Relaxed structures: SnO

In a sheet of SnO, every Sn atom was replaced by Ge or Cd. Each began in the structure of SnO, and the atoms and the in-plane lattice relaxed within its symmetry.

A sheet of SnO, unstable to distortion according to a learned potential, relaxed in PBE (GPAW):
8
Lattice="4.5209 0 0 0 5.7029 0 0 0 15.6754" pbc="T T F"
Sn 3.391 0.147 6.517
Sn 1.13 2.704 6.517
O 1.13 0.61 7.156
O 3.391 2.241 7.156
O 1.13 3.462 8.519
O 3.391 5.092 8.519
Sn 3.391 2.999 9.159
Sn 1.13 5.556 9.159

A sheet of SnO, unstable to distortion according to a learned potential, relaxed in LDA (CP2K):
8
Lattice="4.3946 0 0 0 5.4588 0 0 0 15.6754" pbc="T T F"
Sn 3.296 0.089 6.522
Sn 1.099 2.64 6.522
O 1.099 0.576 7.153
O 3.296 2.154 7.153
O 1.099 3.305 8.523
O 3.296 4.883 8.523
Sn 3.296 2.819 9.154
Sn 1.099 5.369 9.154

A sheet of CdO, held on the lattice of SnO, relaxed in PBE (GPAW):
8
Lattice="4.5213 0 0 0 5.7033 0 0 0 15.6754" pbc="T T F"
O 1.13 0.263 6.696
Cd 3.391 0.285 6.745
Cd 1.13 2.566 6.745
O 3.391 2.588 6.696
Cd 3.391 3.137 8.931
Cd 1.13 5.418 8.931
O 1.13 3.115 8.98
O 3.391 5.44 8.98
